Relaxed structures: Pt3NiAl4

In Pt3NiAl4, every Pt atom was replaced by Co, Cu or Ag. Each began in the structure of Pt3NiAl4, and the atoms and the lattice relaxed within its symmetry.

Ag3NiAl4 (R3), held on the lattice of Pt3NiAl4, relaxed in PBEsol (GPAW):
{"group": "R3", "cell": {"a": 6.818, "c": 8.321}, "sites": [["Ag", "9b", 0.0353, 0.7746, 0.119], ["Al", "3a", 0, 0, 0.3656], ["Al", "9b", 0.1098, 0.3976, 0.5414], ["Ni", "3a", 0, 0, 0.6533]]}
